Monoclinic Al4AsSb3 from first principles

The starting structure is that of AlSb (F-43m), with 1/4 of the Sb replaced by As in one ordered arrangement.

VASP relaxed the cell in PBEsol, with PBE PAW potentials (Al, As, Sb), a 370 eV cutoff, Gaussian smearing of 0.02 eV. That geometry also served for the hybrid HSE03 (VASP). A copy was also relaxed with the machine-learned potential SevenNet-0.

Computing times, on virtual CPUs of a shared server
Method | k-points | One run
PBEsol (VASP) | 6×6×4 | 3.4 min on 1 CPU
TPSS (VASP) | 6×6×4 | 3.8 min on 1 CPU
HSE03 (VASP) | 4×4×2 | 11 min on 1 CPU
SevenNet-0 | n/a | under 1 s on 1 CPU
One run is the wall time to compute the 8-atom cell from scratch, at fixed geometry with those k-points, plus any analysis of its bands, orbitals and charges, which differs between methods.

Spin-orbit coupling is left out of the properties listed below, though the crystal holds Sb. The hardness isn't simulated, but is estimated as 0.151 times the shear modulus, by Teter's empirical rule. In tests on known covalent crystals, that was typically within 20% of the measured hardness, and at times 50% off. It leaves out the hardening of real samples by alloying, dopants and other defects.

data_Al4AsSb3
_symmetry_space_group_name_H-M 'Cm'
_symmetry_Int_Tables_number 8
_cell_length_a 14.171
_cell_length_b 4.28
_cell_length_c 7.402
_cell_angle_alpha 90
_cell_angle_beta 100.1
_cell_angle_gamma 90
loop_
_atom_site_label
_atom_site_fract_x
_atom_site_fract_y
_atom_site_fract_z
Al1 0.0054 0 0.0167
Al2 0.7387 0 0.2479
Al3 0.5027 0 0.4846
Al4 0.2533 0 0.7506
As1 0.5613 0 0.1856
Sb1 0.3113 0 0.4311
Sb2 0.0627 0 0.688
Sb3 0.8146 0 0.9454

Property | PBEsol | HSE03 | SevenNet-0
Band gap (eV) | 0.76 | 1.35 | n/a
Formation energy (eV/atom) | −0.171 | n/a | −0.250
Volume per atom (Å³) | 27.62 | n/a | 28.33
Bulk modulus (GPa) | 57 | n/a | 52
Vickers hardness estimate (GPa) | 4.6 | n/a | 2.9

In PBEsol the gap is direct; the valence edge is mainly Sb p; the conduction edge is mainly Al s and As s.

At 0 K, PBEsol finds no imaginary vibration at the zone centre.